Relaxed structures: SrAuAs

In SrAuAs, a fraction x of the Sr atoms was replaced by Ca. Every composition used one cell of 12 atoms with 4 of these sites, and the atoms and the lattice relaxed.

SrAuAs (Cmcm), relaxed in r2SCAN (our DFT code):
{"group": "Cmcm", "cell": {"a": 4.491, "b": 7.766, "c": 8.524}, "sites": [["As", "4c", 0, 0.3332, 0.75], ["Au", "4c", 0, 0.333, 0.25], ["Sr", "4a", 0, 0, 0]]}

SrAuAs (Cmcm), relaxed in PBEsol (our DFT code):
{"group": "Cmcm", "cell": {"a": 4.455, "b": 7.699, "c": 8.412}, "sites": [["As", "4c", 0, 0.3332, 0.75], ["Au", "4c", 0, 0.333, 0.25], ["Sr", "4a", 0, 0, 0]]}

SrAuAs (Cmcm), relaxed in optPBE-vdW (VASP):
{"group": "Cmcm", "cell": {"a": 4.564, "b": 7.885, "c": 8.526}, "sites": [["As", "4c", 0, 0.3331, 0.75], ["Au", "4c", 0, 0.333, 0.25], ["Sr", "4a", 0, 0, 0]]}

SrAuAs (Cmcm), relaxed in r2SCAN+D3(BJ)-ATM (our DFT code):
{"group": "Cmcm", "cell": {"a": 4.477, "b": 7.742, "c": 8.444}, "sites": [["As", "4c", 0, 0.3332, 0.75], ["Au", "4c", 0, 0.333, 0.25], ["Sr", "4a", 0, 0, 0]]}

Sr3CaAu4As4 (C2/m), relaxed in PBEsol (our DFT code):
{"group": "C2/m", "cell": {"a": 18.239, "b": 4.438, "c": 7.674, "beta": 114.84}, "sites": [["As", "4i", 0.1228, 0.5, 0.2885], ["As", "4i", 0.1239, 0, 0.7921], ["Au", "4i", 0.1201, 0.5, 0.9549], ["Au", "4i", 0.122, 0, 0.4533], ["Ca", "2a", 0, 0, 0], ["Sr", "2d", 0, 0.5, 0.5], ["Sr", "4i", 0.2498, 0, 0.2483]]}

SrCaAu2As2 (Imm2), relaxed in PBEsol (our DFT code):
{"group": "Imm2", "cell": {"a": 4.421, "b": 16.29, "c": 7.649}, "sites": [["As", "2a", 0, 0, 0.6697], ["As", "2b", 0, 0.5, 0.6651], ["As", "4d", 0, 0.2514, 0.3335], ["Au", "2a", 0, 0, 0.3298], ["Au", "2b", 0, 0.5, 0.3364], ["Au", "4d", 0, 0.252, 0.6668], ["Ca", "4d", 0, 0.1246, 0.9976], ["Sr", "4d", 0, 0.3747, 0.0015]]}

SrCaAu2As2 (Imm2), relaxed in optPBE-vdW (VASP):
{"group": "Imm2", "cell": {"a": 4.522, "b": 16.52, "c": 7.828}, "sites": [["As", "2a", 0, 0, 0.3298], ["As", "2b", 0, 0.5, 0.3349], ["As", "4d", 0, 0.2519, 0.6663], ["Au", "2a", 0, 0, 0.6711], ["Au", "2b", 0, 0.5, 0.6629], ["Au", "4d", 0, 0.2525, 0.3332], ["Ca", "4d", 0, 0.1245, 0.0029], ["Sr", "4d", 0, 0.3747, 0.9981]]}

SrCaAu2As2 (Imm2), relaxed in r2SCAN+D3(BJ)-ATM (our DFT code):
{"group": "Imm2", "cell": {"a": 4.438, "b": 16.344, "c": 7.688}, "sites": [["As", "2a", 0, 0, 0.33], ["As", "2b", 0, 0.5, 0.3354], ["As", "4d", 0, 0.2517, 0.6661], ["Au", "2a", 0, 0, 0.6707], ["Au", "2b", 0, 0.5, 0.6634], ["Au", "4d", 0, 0.252, 0.3331], ["Ca", "4d", 0, 0.1246, 0.0023], ["Sr", "4d", 0, 0.3747, 0.9986]]}

SrCaAu2As2 (Imm2), relaxed in PBEsol0 (our DFT code):
{"group": "Imm2", "cell": {"a": 4.405, "b": 16.312, "c": 7.632}, "sites": [["As", "2a", 0, 0, 0.6696], ["As", "2b", 0, 0.5, 0.6651], ["As", "4d", 0, 0.2513, 0.3335], ["Au", "2a", 0, 0, 0.3296], ["Au", "2b", 0, 0.5, 0.3363], ["Au", "4d", 0, 0.2519, 0.6669], ["Ca", "4d", 0, 0.1247, 0.9977], ["Sr", "4d", 0, 0.3748, 0.0017]]}

SrCa3Au4As4 (C2/m), relaxed in PBEsol (our DFT code):
{"group": "C2/m", "cell": {"a": 17.703, "b": 4.406, "c": 7.617, "beta": 115.47}, "sites": [["As", "4i", 0.1259, 0.5, 0.2917], ["As", "4i", 0.1271, 0, 0.7952], ["Au", "4i", 0.129, 0.5, 0.9636], ["Au", "4i", 0.1312, 0, 0.4629], ["Ca", "2a", 0, 0, 0], ["Ca", "4i", 0.2495, 0, 0.2473], ["Sr", "2d", 0, 0.5, 0.5]]}

CaAuAs (Cmcm), relaxed in r2SCAN (our DFT code):
{"group": "Cmcm", "cell": {"a": 4.416, "b": 7.633, "c": 7.965}, "sites": [["As", "4c", 0, 0.3331, 0.75], ["Au", "4c", 0, 0.3331, 0.25], ["Ca", "4a", 0, 0, 0]]}

CaAuAs (Cmcm), relaxed in PBEsol (our DFT code):
{"group": "Cmcm", "cell": {"a": 4.39, "b": 7.583, "c": 7.846}, "sites": [["As", "4c", 0, 0.3329, 0.75], ["Au", "4c", 0, 0.3331, 0.25], ["Ca", "4a", 0, 0, 0]]}

CaAuAs (Cmcm), relaxed in optPBE-vdW (VASP):
{"group": "Cmcm", "cell": {"a": 4.487, "b": 7.745, "c": 7.966}, "sites": [["As", "4c", 0, 0.3328, 0.75], ["Au", "4c", 0, 0.3331, 0.25], ["Ca", "4a", 0, 0, 0]]}

CaAuAs (Cmcm), relaxed in PBEsol0 (our DFT code):
{"group": "Cmcm", "cell": {"a": 4.37, "b": 7.574, "c": 7.868}, "sites": [["As", "4c", 0, 0.3334, 0.75], ["Au", "4c", 0, 0.3332, 0.25], ["Ca", "4a", 0, 0, 0]]}
